Crystal record: RhAg6 (I4/mmm)

This crystal was modelled from CoCu6 (Fmmm; itself made from Cu by substitution) by replacing Co by Ni, then replacing Cu by Ag, then replacing Ni by Rh.

How was it computed?
We optimised the atoms and lattice with plane-wave PBEsol in our DFT code, keeping the symmetry. We then ran the hybrid HSE06 (our DFT code) on the result. For comparison we relaxed it with the machine-learned potential PET-OMat-S.

Computing times, on virtual CPUs of a shared AMD EPYC server
Method | k-points | One run
PBEsol (our DFT code) | 13×13×13 | 88 s on 2 CPUs
r2SCAN (VASP) | 13×13×13 | not given
HSE06 (our DFT code) | 11×11×11 | 92 s on 16 CPUs
HISS (our DFT code) | 11×11×11 | 70 s on 16 CPUs
PET-OMat-S | n/a | under 1 s on 1 CPU
PBEsol+DMFT (w2dynamics) | 12×12×12 | not given
One run is the wall time to compute the 7-atom cell from scratch, at fixed geometry with those k-points, plus any analysis of its bands, orbitals and charges, which differs between methods. DMFT's k-points and times are for primitive cells, which can have fewer atoms, and one run covers its bands and all the iterations of its loop.

HSE06 tends to make a metal's bands too wide and its moments too large, so a GGA is often nearer to measurement. The density of states is a broadened average over interpolated bands, and can be 20% or more from the value at the Fermi level itself. Bulk RhAg6 was computed with parallel spins. At its relaxed geometry under PBEsol, one antiparallel start ends within 15 meV per magnetic atom, so the true order is left open.

Where are the atoms?
data_RhAg6
_symmetry_space_group_name_H-M 'I4/mmm'
_symmetry_Int_Tables_number 139
_cell_length_a 2.808
_cell_length_b 2.808
_cell_length_c 28.669
_cell_angle_alpha 90
_cell_angle_beta 90
_cell_angle_gamma 90
loop_
_atom_site_label
_atom_site_fract_x
_atom_site_fract_y
_atom_site_fract_z
Rh1 0 0 0
Ag1 0 0 0.4316
Ag2 0 0 0.1409
Ag3 0 0 0.2864

What is known of its stability?
At 0 K, PBEsol finds no imaginary vibration at the zone centre. In PBEsol it is unstable against its elements.

What does the calculation predict?
Formation energy (eV/atom): PBEsol gives 0.103, PET-OMat-S gives 0.094
Spin moment per atom (μB): PBEsol gives 0.05, HSE06 gives 0.12
Volume per atom (Å³): PBEsol gives 16.14, PET-OMat-S gives 17.20
Bulk modulus (GPa): PET-OMat-S gives 101
Density of states at E_F (states/eV per atom): PBEsol gives 0.59, HSE06 gives 0.31
Highest phonon at Γ (cm⁻¹): PBEsol gives 201, PET-OMat-S gives 185

It has no band gap in PBEsol, and the states at the Fermi level are mainly Rh d. It has none in HSE06 or HISS either. Dynamical mean-field theory (PBEsol+DMFT in w2dynamics; U = 4.5 eV and J = 0.67 eV on Rh d) describes the paramagnet at 600 K. Such results depend on U and J. The paramagnet is a Fermi liquid. It has a mass enhancement of 1.3 and no large unscreened d moment.